Orthorhombic FeMn2Pt from first principles

This crystal was modelled from FeCo2Pt (Pmmm; itself made from NiPt by substitution) by replacing Co by Mn.

Method
Structure relaxed by PBEsol in the program VASP. Also run on that structure: r2SCAN (VASP) and all-electron PBE (FLEUR). Relaxed separately: the machine-learned potential PET-OMat-S.

Computing times, on virtual CPUs of a shared server
Method | k-points | One run
PBEsol (VASP) | 14×10×7 | not given
PBE (FLEUR) | 14×10×7 | 26 min on 4 CPUs
r2SCAN (VASP) | 14×10×7 | not given
PET-OMat-S | n/a | under 1 s on 1 CPU
One run is the wall time to compute the 4-atom cell from scratch, at fixed geometry with those k-points, plus any analysis of its bands, orbitals and charges, which differs between methods.

The density of states is a broadened average over interpolated bands, and can be 20% or more from the value at the Fermi level itself. The formation energy's elemental references include antiferromagnetic fcc Mn. The Fermi velocity is from interpolated bands, which at times puts it 10 to 20% too low. Bulk FeMn2Pt was computed with parallel spins. At its relaxed geometry under PBEsol, the lower of two antiparallel starts ends about 70 meV per magnetic atom lower, so the moment, gap and stability given are not the ground state's.

Properties
Formation energy (eV/atom): PET-OMat-S gives −0.091
Spin moment per atom (μB): r2SCAN gives 2.39, PBE gives 0.00
Volume per atom (Å³): PET-OMat-S gives 11.92
Bulk modulus (GPa): PET-OMat-S gives 169
Density of states at E_F (states/eV per atom): r2SCAN gives 0.88, PBE gives 1.41
Mean Fermi velocity (10⁵ m/s): r2SCAN gives 2.9, PBE gives 2.5

Stability
At 0 K, PET-OMat-S finds no imaginary vibration in a supercell of 64 atoms.

Structure
data_FeMn2Pt
_symmetry_space_group_name_H-M 'Pmmm'
_symmetry_Int_Tables_number 47
_cell_length_a 2.563
_cell_length_b 3.54
_cell_length_c 5.143
_cell_angle_alpha 90
_cell_angle_beta 90
_cell_angle_gamma 90
loop_
_atom_site_label
_atom_site_fract_x
_atom_site_fract_y
_atom_site_fract_z
Fe1 0 0 0
Mn1 0.5 0.5 0.2235
Pt1 0 0 0.5